Relaxed structures: P2O2S

In P2O2S, every S atom was replaced by Se or Te. Each began in the structure of P2O2S, and the atoms and the lattice relaxed within its symmetry.

P2O2Se (I4/mmm), held on the lattice of P2O2S, relaxed in PBEsol (VASP):
{"group": "I4/mmm", "cell": {"a": 3.356, "c": 10.083}, "sites": [["O", "4d", 0, 0.5, 0.25], ["P", "4e", 0, 0, 0.3537], ["Se", "2a", 0, 0, 0]]}
